Relaxed structures from a DFT study of interstitial P in SnO (P4/nmm)

They can include metastable forms and reference structures, such as a clean host or a free molecule. Learned potentials proposed many of the starting structures, and made any amorphous part.

A periodic cell (O24PSn24, charge -3), relaxed in r2SCAN+rVV10:
49
Lattice="7.5891 -3.7946 4.7668 3.7946 7.5891 -4.7668 -3.7946 7.5891 4.7668" pbc="T T T"
Sn 2.828 2.913 -1.266
Sn 2.85 10.469 -1.236
Sn 6.674 6.058 -1.14
Sn 2.913 6.546 -1.126
O 0.798 3.052 -0.247
O 2.884 8.45 -0.13
O 0.816 14.226 -0.091
O 4.706 2.731 -0.041
O 4.865 6.525 0.049
O 1.072 10.445 0.032
O 4.573 10.461 0.016
O 2.87 4.673 0.094
O 1.023 6.59 0.076
O 8.421 6.653 0.15
O 6.712 4.399 0.547
Sn 0.775 1.023 0.966
Sn 0.888 4.703 1.139
Sn 0.971 12.399 1.105
Sn 1.086 8.529 1.171
Sn 4.724 8.546 1.175
Sn 5.135 1.018 1.297
Sn 4.693 4.612 1.312
Sn 8.698 4.679 1.273
P 2.892 0.574 2.346
Sn 6.45 -0.828 3.536
Sn 6.581 10.438 3.496
Sn 2.778 2.905 3.648
Sn 6.688 2.902 3.603
Sn 2.821 6.572 3.581
Sn 6.732 6.563 3.63
Sn -0.936 6.767 3.567
Sn 2.896 10.489 3.669
O -1.374 8.665 4.326
O 6.468 -2.788 4.389
O 3.071 8.502 4.513
O 6.511 1.031 4.715
O 4.797 3.006 4.706
O -0.941 4.899 4.727
O 4.791 6.519 4.664
O 6.647 8.413 4.722
O 0.962 6.863 4.773
O 4.888 10.386 4.833
O 6.789 4.789 4.896
O 2.767 4.883 4.972
O 2.816 1.372 5.189
Sn 4.735 4.767 5.931
Sn 4.804 8.469 5.853
Sn 4.708 1.03 5.98
Sn 0.871 4.808 5.953

A periodic cell (O24PSn24, charge -1), relaxed in r2SCAN+rVV10:
49
Lattice="7.5891 -3.7946 4.7668 3.7946 7.5891 -4.7668 -3.7946 7.5891 4.7668" pbc="T T T"
Sn 2.845 2.908 -1.283
Sn 2.841 10.459 -1.231
Sn 2.905 6.656 -1.116
Sn 6.644 6.676 -0.411
O 0.916 2.95 -0.158
O 4.749 2.943 -0.116
O 0.931 10.413 -0.1
O 4.709 10.416 -0.063
O 8.551 2.919 0.022
O 2.847 4.746 -0.019
O 0.982 6.667 -0.026
O 2.845 8.562 -0.031
O 6.674 4.759 0.331
O 4.698 6.644 0.279
O 8.59 6.714 0.291
O 6.621 8.596 0.34
Sn 1.011 0.97 1.132
Sn 4.746 0.951 1.135
Sn 0.96 4.744 1.095
Sn 0.94 8.595 1.106
Sn 0.996 12.436 1.156
Sn 4.627 4.616 1.27
Sn 8.72 4.681 1.285
Sn 4.598 8.713 1.282
P 2.859 -0.879 2.044
Sn 2.872 6.671 3.5
Sn 6.604 10.479 3.533
Sn 6.594 -0.898 3.6
Sn 2.813 2.794 3.629
Sn 6.637 2.867 3.588
Sn -0.939 6.702 3.554
Sn 6.631 6.665 3.602
Sn 2.864 10.552 3.628
O 6.582 -2.799 4.645
O 2.883 4.732 4.588
O -0.942 4.75 4.637
O -2.906 6.687 4.627
O 1.041 6.702 4.619
O 2.925 8.607 4.596
O -0.939 8.653 4.633
O 4.72 6.638 4.739
O 6.554 8.556 4.652
O 6.639 1.02 4.78
O 4.734 2.837 4.76
O 6.612 4.751 4.773
Sn 4.728 8.564 5.836
Sn 4.676 4.768 5.858
Sn 0.926 4.85 5.903
Sn 4.866 1.101 6.083

A periodic cell (O24PSn24, charge -2, atomic moments summing to 0.7 μB), relaxed in r2SCAN+rVV10:
49
Lattice="7.5891 -3.7946 4.7668 3.7946 7.5891 -4.7668 -3.7946 7.5891 4.7668" pbc="T T T"
Sn 2.822 2.9 -1.277
Sn 2.854 10.486 -1.195
Sn 6.676 6.165 -1.06
Sn 2.916 6.566 -1.14
O 0.798 3.046 -0.24
O 4.734 2.736 -0.067
O 2.894 8.462 -0.124
O 0.821 14.225 -0.052
O 1.022 6.598 0.034
O 1.061 10.442 0.048
O 8.65 2.801 0.064
O 2.874 4.677 0.058
O 4.86 6.531 0.068
O 4.576 10.479 0.069
O 8.436 6.663 0.153
O 6.716 4.513 0.392
O 6.598 8.926 0.451
Sn 0.779 1.04 0.973
Sn 0.892 4.715 1.118
Sn 0.971 12.395 1.135
Sn 1.076 8.517 1.161
Sn 4.706 8.544 1.195
Sn 5.165 1.015 1.277
Sn 4.678 4.584 1.269
Sn 8.705 4.678 1.257
P 2.94 0.55 2.36
Sn 6.462 -0.825 3.538
Sn 6.591 10.416 3.529
Sn 6.688 2.913 3.58
Sn 2.823 6.554 3.561
Sn 6.724 6.566 3.647
Sn -0.947 6.765 3.587
Sn 2.909 10.449 3.623
Sn 2.753 2.866 3.705
O 6.49 -2.791 4.422
O -1.362 8.667 4.351
O 3.05 8.494 4.491
O 6.524 1.046 4.707
O 4.77 2.989 4.665
O 4.766 6.508 4.673
O 6.642 8.418 4.742
O -0.94 4.902 4.763
O 0.983 6.84 4.779
O 2.747 4.8 4.901
O 6.767 4.77 4.896
Sn 4.726 4.744 5.917
Sn 4.789 8.464 5.852
Sn 4.724 1.043 5.982
Sn 0.873 4.841 5.969

A periodic cell (O50PSn50, charge -1), relaxed in r2SCAN+rVV10:
101
Lattice="0 -11.3837 4.7668 -7.5891 3.7946 9.5336 -11.3837 3.7946 -4.7668" pbc="T T T"
P -8.541 2.87 -2.73
Sn -12.33 -0.943 -1.177
Sn -8.524 -0.879 -1.107
Sn -12.256 2.847 -1.101
Sn -8.524 2.845 -0.426
O -10.415 -4.669 -0.155
O -8.519 -2.794 -0.058
O -12.335 -2.842 0.001
O -4.705 -2.827 -0.005
O -10.442 -0.947 0.016
O -6.603 -0.937 0.02
O -2.825 -0.914 -0.024
O -12.314 0.938 0.023
O -4.73 0.955 0.023
O -14.187 2.844 -0.026
O -8.518 0.914 0.316
O -10.459 2.841 0.309
Sn -10.4 -6.63 1.117
Sn -6.673 -6.644 1.135
Sn -10.412 -2.893 1.097
Sn -6.618 -2.885 1.102
Sn -2.788 -2.825 1.104
Sn -2.775 0.974 1.096
Sn -14.239 4.744 1.147
Sn -14.23 0.947 1.162
Sn -10.55 0.818 1.326
Sn -6.492 0.825 1.327
Sn -0.952 -8.499 3.531
Sn -16.122 2.841 3.526
Sn -12.324 -4.739 3.595
Sn -4.734 -4.735 3.596
Sn -12.342 -0.952 3.624
Sn -8.533 -0.957 3.587
Sn -4.709 -0.968 3.606
Sn -12.324 2.861 3.574
Sn -8.532 2.867 3.637
Sn -4.799 -8.522 3.661
Sn -8.531 -4.798 3.654
O -0.982 -10.384 4.626
O -14.214 2.821 4.645
O -16.127 4.699 4.631
O -18.077 6.671 4.629
O -2.875 -8.502 4.714
O -8.533 -2.864 4.715
O -10.419 -0.951 4.745
O -6.642 -0.951 4.741
O -12.309 0.95 4.748
O -4.734 0.934 4.748
O -8.524 0.958 4.74
O -12.295 4.761 4.656
O -12.32 -6.621 4.79
O -4.753 -6.611 4.79
O -14.236 -4.739 4.771
O -10.437 -4.745 4.784
O -6.627 -4.735 4.788
O -2.842 -4.737 4.78
O -12.33 -2.838 4.779
O -4.736 -2.832 4.786
O -14.22 -0.923 4.784
O -16.116 0.972 4.758
O -10.42 2.855 4.757
O -6.628 2.861 4.767
O -6.595 -8.532 5.088
O -8.524 -6.601 5.072
Sn -2.822 -6.637 5.916
Sn -14.227 -2.831 5.927
Sn -10.424 -2.822 5.915
Sn -6.648 -2.818 5.914
Sn -6.637 0.945 5.901
Sn -14.214 1.018 5.889
Sn -10.429 0.958 5.91
Sn -17.994 4.792 5.896
Sn -14.256 4.784 5.908
Sn -10.544 -6.51 6.095
Sn -6.514 -6.504 6.093
Sn -16.124 -4.722 8.312
Sn -12.329 -4.71 8.306
Sn -16.108 -0.899 8.262
Sn -12.312 -0.917 8.323
Sn -8.543 -0.931 8.319
Sn -8.549 2.871 8.278
Sn -4.728 -8.522 8.382
Sn -8.542 -4.711 8.382
Sn -4.724 -4.701 8.393
Sn -12.312 2.861 8.354
O -14.179 -4.722 9.411
O -16.118 -2.76 9.389
O -12.296 -2.816 9.409
O -6.646 -0.978 9.401
O -14.22 -0.874 9.397
O -8.569 0.972 9.393
O -8.536 -6.622 9.532
O -4.735 -6.614 9.523
O -10.438 -4.722 9.502
O -6.638 -4.705 9.524
O -8.563 -2.83 9.515
O -10.425 -0.926 9.508
Sn -10.479 -6.609 10.648
Sn -10.476 -2.817 10.638
Sn -6.65 -2.775 10.643
Sn -6.636 -6.603 10.678

A periodic cell (O24PSn24, charge -1), relaxed in HSE06:
49
Lattice="7.5891 -3.7946 4.7668 3.7946 7.5891 -4.7668 -3.7946 7.5891 4.7668" pbc="T T T"
Sn 2.848 2.904 -1.258
Sn 2.847 10.465 -1.211
Sn 2.903 6.659 -1.104
Sn 6.643 6.68 -0.427
O 0.916 2.956 -0.159
O 4.752 2.957 -0.112
O 0.93 10.405 -0.108
O 4.713 10.406 -0.06
O 8.546 2.918 0.021
O 2.846 4.753 -0.017
O 0.98 6.662 -0.034
O 2.844 8.56 -0.029
O 6.675 4.776 0.322
O 4.707 6.647 0.267
O 8.577 6.718 0.288
O 6.621 8.584 0.338
Sn 4.745 0.948 1.14
Sn 1.011 0.957 1.131
Sn 0.956 4.742 1.081
Sn 0.934 8.591 1.079
Sn 1.003 12.44 1.154
Sn 4.633 4.626 1.253
Sn 8.714 4.682 1.262
Sn 4.6 8.709 1.27
P 2.861 -0.877 2.028
Sn 2.871 6.67 3.512
Sn 6.602 10.479 3.546
Sn 6.597 -0.902 3.621
Sn 2.813 2.795 3.647
Sn 6.634 2.864 3.597
Sn -0.936 6.702 3.582
Sn 6.63 6.665 3.61
Sn 2.859 10.551 3.64
O 6.569 -2.8 4.641
O 2.893 4.729 4.582
O -2.907 6.684 4.634
O 1.046 6.703 4.635
O 2.934 8.609 4.588
O 6.546 8.554 4.645
O -0.936 4.75 4.656
O 4.721 6.636 4.736
O -0.938 8.654 4.656
O 6.635 1.021 4.78
O 4.736 2.836 4.76
O 6.608 4.748 4.764
Sn 4.677 4.768 5.838
Sn 4.73 8.561 5.819
Sn 0.927 4.858 5.91
Sn 4.863 1.102 6.063

A periodic cell (O24PSn24, charge -3), relaxed in HSE06:
49
Lattice="7.5891 -3.7946 4.7668 3.7946 7.5891 -4.7668 -3.7946 7.5891 4.7668" pbc="T T T"
Sn 2.819 2.918 -1.233
Sn 2.859 10.473 -1.215
Sn 6.678 6.093 -1.125
Sn 2.915 6.54 -1.115
O 0.792 3.065 -0.233
O 2.884 8.447 -0.148
O 0.805 14.216 -0.078
O 4.71 2.725 -0.045
O 1.078 10.446 0.024
O 4.566 10.47 0.04
O 2.873 4.682 0.111
O 4.87 6.527 0.052
O 1.026 6.586 0.067
O 8.419 6.644 0.165
O 6.716 4.378 0.541
Sn 0.775 1.008 0.972
Sn 0.88 4.712 1.128
Sn 1.093 8.527 1.143
Sn 0.978 12.392 1.098
Sn 4.717 8.545 1.157
Sn 5.151 1.017 1.28
Sn 4.704 4.612 1.294
Sn 8.699 4.672 1.252
P 2.923 0.583 2.331
Sn 6.583 10.432 3.52
Sn 6.45 -0.829 3.554
Sn 6.688 2.899 3.614
Sn 2.816 6.564 3.584
Sn 6.728 6.558 3.65
Sn -0.937 6.777 3.59
Sn 2.774 2.895 3.659
Sn 2.898 10.488 3.67
O -1.406 8.666 4.328
O 6.466 -2.79 4.388
O 3.082 8.5 4.482
O 6.5 1.034 4.711
O 4.796 3.009 4.691
O -0.939 4.912 4.73
O 4.787 6.509 4.653
O 6.645 8.393 4.74
O 0.97 6.878 4.76
O 4.894 10.381 4.835
O 6.798 4.791 4.894
O 2.756 4.897 4.98
O 2.811 1.38 5.193
Sn 4.791 8.462 5.833
Sn 0.864 4.821 5.948
Sn 4.731 4.765 5.909
Sn 4.705 1.025 5.964

A periodic cell (O24PSn24, charge -2, net moment 1 μB), relaxed in HSE06:
49
Lattice="7.5891 -3.7946 4.7668 3.7946 7.5891 -4.7668 -3.7946 7.5891 4.7668" pbc="T T T"
Sn 2.817 2.905 -1.248
Sn 2.857 10.488 -1.183
Sn 2.913 6.56 -1.13
Sn 6.678 6.16 -1.033
O 0.792 3.06 -0.234
O 4.741 2.726 -0.061
O 2.895 8.454 -0.135
O 1.024 6.592 0.03
O 1.068 10.447 0.046
O 0.805 14.218 -0.038
O 2.88 4.684 0.077
O 4.871 6.529 0.06
O 4.566 10.488 0.08
O 8.427 6.653 0.155
O 6.72 4.501 0.368
Sn 0.768 1.028 0.984
Sn 0.882 4.72 1.11
Sn 1.082 8.516 1.14
Sn 0.978 12.392 1.136
Sn 8.698 4.673 1.243
Sn 4.704 8.549 1.183
Sn 5.194 1.007 1.265
Sn 4.687 4.582 1.256
P 2.963 0.54 2.336
Sn 6.468 -0.832 3.546
Sn 6.59 10.42 3.547
Sn 6.683 2.908 3.593
Sn 2.821 6.556 3.564
Sn -0.944 6.776 3.622
Sn 2.903 10.434 3.615
Sn 2.753 2.877 3.704
Sn 6.723 6.564 3.663
O 6.473 -2.792 4.427
O -1.388 8.671 4.37
O 3.076 8.493 4.469
O 6.51 1.043 4.694
O 4.773 2.999 4.659
O 4.765 6.502 4.668
O -0.944 4.912 4.769
O 0.998 6.852 4.776
O 6.642 8.405 4.755
O 4.856 10.386 4.829
O 2.74 4.816 4.911
O 6.78 4.776 4.893
O 2.798 1.354 5.205
Sn 4.791 8.462 5.841
Sn 4.727 4.746 5.899
Sn 4.716 1.039 5.96
Sn 0.865 4.854 5.961

A periodic cell (O24PSn24, charge -1), relaxed in DD-RSH-CAM:
49
Lattice="7.5891 -3.7946 4.7668 3.7946 7.5891 -4.7668 -3.7946 7.5891 4.7668" pbc="T T T"
Sn 2.846 2.91 -1.236
Sn 2.84 10.457 -1.193
Sn 2.89 6.659 -1.087
Sn 6.651 6.686 -0.415
O 0.916 2.965 -0.148
O 4.754 2.959 -0.108
O 0.927 10.396 -0.104
O 4.712 10.399 -0.067
O 8.543 2.921 0.019
O 2.844 4.76 -0.009
O 0.972 6.666 -0.035
O 2.838 8.552 -0.022
O 4.714 6.648 0.246
O 6.678 4.783 0.301
O 8.581 6.724 0.273
O 6.625 8.586 0.323
Sn 1.025 0.947 1.132
Sn 4.73 0.931 1.13
Sn 0.955 4.749 1.065
Sn 0.927 8.593 1.067
Sn 1.011 12.45 1.147
Sn 4.64 4.634 1.226
Sn 8.706 4.687 1.238
Sn 4.606 8.706 1.241
P 2.862 -0.884 2.057
Sn 2.876 6.668 3.536
Sn 6.613 -0.904 3.632
Sn 6.631 2.862 3.609
Sn -0.938 6.698 3.599
Sn 6.634 6.673 3.626
Sn 6.602 10.479 3.564
Sn 2.812 2.814 3.661
Sn 2.858 10.529 3.659
O 6.565 -2.797 4.644
O 2.903 4.729 4.593
O -2.911 6.687 4.639
O 1.049 6.697 4.636
O 2.938 8.603 4.594
O 6.538 8.559 4.643
O -0.942 4.74 4.654
O 4.727 6.634 4.736
O -0.942 8.658 4.655
O 6.635 1.021 4.78
O 4.736 2.834 4.76
O 6.608 4.745 4.755
Sn 4.687 4.769 5.818
Sn 4.732 8.563 5.797
Sn 0.91 4.863 5.898
Sn 4.863 1.098 6.042

A periodic cell (O24PSn24, charge -3), relaxed in DD-RSH-CAM:
49
Lattice="7.5891 -3.7946 4.7668 3.7946 7.5891 -4.7668 -3.7946 7.5891 4.7668" pbc="T T T"
Sn 2.81 2.906 -1.218
Sn 2.86 10.467 -1.201
Sn 6.673 6.097 -1.124
Sn 2.915 6.543 -1.1
O 0.794 3.069 -0.207
O 2.885 8.445 -0.137
O 0.793 14.209 -0.067
O 4.707 2.713 -0.049
O 1.083 10.442 0.014
O 2.877 4.678 0.102
O 4.874 6.529 0.053
O 1.024 6.588 0.057
O 4.555 10.467 0.053
O 8.415 6.645 0.152
O 6.715 4.375 0.515
Sn 0.776 0.996 0.975
Sn 0.889 4.723 1.118
Sn 1.086 8.526 1.125
Sn 0.97 12.381 1.078
Sn 8.685 4.67 1.241
Sn 4.722 8.549 1.151
Sn 5.156 1.009 1.255
Sn 4.706 4.606 1.269
P 2.938 0.588 2.34
Sn 6.586 10.446 3.538
Sn 6.469 -0.831 3.582
Sn 6.675 2.9 3.625
Sn 2.823 6.569 3.603
Sn -0.942 6.773 3.601
Sn 2.775 2.904 3.682
Sn 6.729 6.559 3.657
Sn 2.895 10.479 3.688
O -1.435 8.656 4.323
O 6.472 -2.79 4.415
O 3.092 8.503 4.491
O 6.497 1.041 4.712
O 4.794 3.023 4.692
O -0.942 4.915 4.738
O 4.797 6.511 4.656
O 0.97 6.883 4.747
O 6.645 8.387 4.732
O 4.903 10.38 4.835
O 6.801 4.796 4.883
O 2.76 4.907 4.98
O 2.808 1.385 5.182
Sn 4.809 8.466 5.819
Sn 4.699 1.021 5.944
Sn 0.867 4.818 5.926
Sn 4.731 4.774 5.895

A periodic cell (O24PSn24, charge -2, net moment 1 μB), relaxed in DD-RSH-CAM:
49
Lattice="7.5891 -3.7946 4.7668 3.7946 7.5891 -4.7668 -3.7946 7.5891 4.7668" pbc="T T T"
Sn 2.807 2.899 -1.222
Sn 2.853 10.486 -1.165
Sn 2.909 6.56 -1.111
Sn 6.672 6.161 -1.027
O 0.792 3.067 -0.211
O 4.747 2.712 -0.057
O 2.893 8.45 -0.126
O 1.02 6.594 0.022
O 1.074 10.448 0.048
O 0.793 14.214 -0.027
O 2.882 4.684 0.079
O 4.881 6.532 0.056
O 8.412 6.652 0.147
O 4.555 10.489 0.083
O 6.722 4.507 0.333
Sn 0.779 1.013 0.988
Sn 0.88 4.732 1.096
Sn 1.076 8.515 1.123
Sn 0.977 12.389 1.117
Sn 4.688 4.579 1.229
Sn 8.688 4.669 1.218
Sn 4.708 8.561 1.171
Sn 5.197 0.991 1.253
P 2.965 0.527 2.332
Sn 6.483 -0.833 3.579
Sn 6.674 2.909 3.601
Sn 2.832 6.545 3.585
Sn -0.952 6.777 3.633
Sn 2.902 10.419 3.628
Sn 6.593 10.43 3.57
Sn 2.757 2.893 3.717
Sn 6.728 6.57 3.673
O -1.409 8.667 4.369
O 6.485 -2.792 4.453
O 3.079 8.484 4.477
O 6.5 1.05 4.69
O 4.779 3.017 4.656
O 4.777 6.501 4.667
O -0.946 4.921 4.772
O 1.003 6.848 4.764
O 6.642 8.4 4.758
O 4.861 10.379 4.829
O 2.743 4.818 4.923
O 6.788 4.785 4.879
O 2.794 1.369 5.188
Sn 4.801 8.462 5.826
Sn 4.707 1.04 5.933
Sn 0.863 4.846 5.943
Sn 4.732 4.754 5.882
